Relaxed structures: Ti2NbRu6Al3

One point defect at a time was put into Ti2NbRu6Al3: Ru vacancy (next to 4 Al, 1 Nb and 3 Ti); Ti-on-Ru antisite (next to 4 Al, 1 Nb and 3 Ti). The perfect cell has 24 atoms. Its lattice was held, and the atoms relaxed.

Ti2NbRu6Al3 (C2/m), relaxed in r2SCAN:
{"group": "C2/m", "cell": {"a": 7.452, "b": 12.915, "c": 4.305, "beta": 125.29}, "sites": [["Al", "2b", 0, 0.5, 0], ["Al", "4g", 0, 0.1672, 0], ["Nb", "2c", 0, 0, 0.5], ["Ru", "4i", 0.2474, 0.5, 0.7473], ["Ru", "8j", 0.2489, 0.3327, 0.249], ["Ti", "4h", 0, 0.3326, 0.5]]}

Ti2NbRu6Al3 (C2/m), relaxed in PBEsol:
{"group": "C2/m", "cell": {"a": 7.418, "b": 12.855, "c": 4.286, "beta": 125.29}, "sites": [["Al", "2b", 0, 0.5, 0], ["Al", "4g", 0, 0.1671, 0], ["Nb", "2c", 0, 0, 0.5], ["Ru", "4i", 0.2472, 0.5, 0.7471], ["Ru", "8j", 0.2488, 0.3326, 0.2489], ["Ti", "4h", 0, 0.3325, 0.5]]}

A neutral Ru vacancy (next to 4 Al, 1 Nb and 3 Ti) in Ti2NbRu6Al3 (C2/m), 24-atom cell, relaxed in r2SCAN:
23
Lattice="4.3052 6.0825 0 -4.3052 6.0825 0 -2.1526 -3.0412 6.4574" pbc="T T T"
Al -2.159 3.042 0.018
Nb 2.151 6.086 0.001
Al -2.147 9.124 0.004
Ru 0 10.62 0.022
Al -0.007 6.087 2.146
Ru -2.157 7.593 2.127
Ru -2.153 1.527 2.168
Ti -0.004 3.049 2.172
Ru -2.154 4.56 2.167
Ru 2.153 4.554 2.186
Al -4.3 6.083 2.153
Ti 0.003 9.111 2.186
Ti -2.17 0.008 4.298
Ru 0.002 1.513 4.297
Al -2.153 3.054 4.301
Ru -4.308 4.596 4.301
Ru 0.004 4.575 4.296
Ti -2.133 6.094 4.294
Al -2.145 9.108 4.299
Ru -2.153 -1.506 6.435
Nb -4.302 3.007 6.413
Ru -2.154 1.503 6.456
Ru -2.154 4.58 6.455

A neutral Ru vacancy (next to 4 Al, 1 Nb and 3 Ti) in Ti2NbRu6Al3 (C2/m), 24-atom cell, relaxed in PBEsol:
23
Lattice="4.2861 6.0546 0 -4.2861 6.0546 0 -2.143 -3.0273 6.4276" pbc="T T T"
Ru 0.001 4.526 0.006
Nb 2.141 6.058 0
Al -2.138 9.084 0.006
Ru -0.002 10.57 0.026
Al -4.281 6.056 2.141
Ru -2.152 7.559 2.114
Ru -2.139 1.524 2.15
Ti -0.004 3.034 2.162
Ru -2.144 4.539 2.157
Ru 2.144 4.534 2.181
Al -0.006 6.071 2.153
Ti 0.004 9.065 2.186
Ti -2.172 0.017 4.277
Ru 0.001 1.503 4.277
Al -2.159 3.029 4.282
Ru 0.003 4.542 4.275
Ru -4.289 4.581 4.281
Ti -2.114 6.068 4.273
Al -2.12 9.052 4.279
Ru -2.143 -1.497 6.399
Al -4.292 0.01 6.427
Nb -4.283 2.991 6.378
Ru -2.144 4.561 6.426

A neutral Ti-on-Ru antisite (next to 4 Al, 1 Nb and 3 Ti) in Ti2NbRu6Al3 (C2/m), 24-atom cell, relaxed in r2SCAN:
24
Lattice="4.3052 6.0825 0 -4.3052 6.0825 0 -2.1526 -3.0412 6.4574" pbc="T T T"
Ru -0.002 1.538 0.016
Al 2.144 3.054 0.02
Nb -2.155 6.11 0.044
Nb 2.155 6.091 0.005
Ru 0.001 7.626 0
Al -2.145 3.012 0.081
Al 0.006 6.008 2.058
Ti -0.001 9.196 2.076
Al -0.008 0.02 2.154
Ru -2.212 1.52 2.229
Ti 0 3.04 2.166
Ru -2.155 4.558 2.175
Ru 2.153 4.555 2.152
Ru -2.102 7.602 2.202
Ti 0.008 7.526 4.235
Ti -2.047 -0.059 4.308
Ru 0.001 1.521 4.302
Al -2.089 3.075 4.308
Al 2.093 3.077 4.3
Ru -4.305 4.524 4.299
Ru 0.002 4.678 4.3
Ti -2.256 6.033 4.307
Ru -2.184 1.499 6.41
Ru -2.124 7.599 6.426

A neutral Ti-on-Ru antisite (next to 4 Al, 1 Nb and 3 Ti) in Ti2NbRu6Al3 (C2/m), 24-atom cell, relaxed in PBEsol:
24
Lattice="4.2861 6.0546 0 -4.2861 6.0546 0 -2.143 -3.0273 6.4276" pbc="T T T"
Ru -0.002 1.532 0.014
Al 2.135 3.039 0.02
Nb -2.144 6.077 0.037
Nb 2.146 6.063 0.004
Ru 0.001 7.592 0
Al -2.135 3.001 0.076
Al -0.008 0.02 2.143
Ru 2.144 4.534 2.144
Al 0.005 5.984 2.051
Ti -0.001 9.15 2.074
Ru -2.199 1.513 2.217
Ti 0 3.026 2.157
Ru -2.146 4.537 2.165
Ru -2.095 7.568 2.191
Ti 0.007 7.489 4.214
Ti -2.044 -0.054 4.288
Ru 0.001 1.512 4.281
Al -2.086 3.058 4.289
Al 2.089 3.059 4.281
Ru -4.285 4.509 4.279
Ru 0.001 4.656 4.28
Ti -2.24 6.009 4.287
Ru -2.172 1.491 6.383
Ru -2.117 7.564 6.4
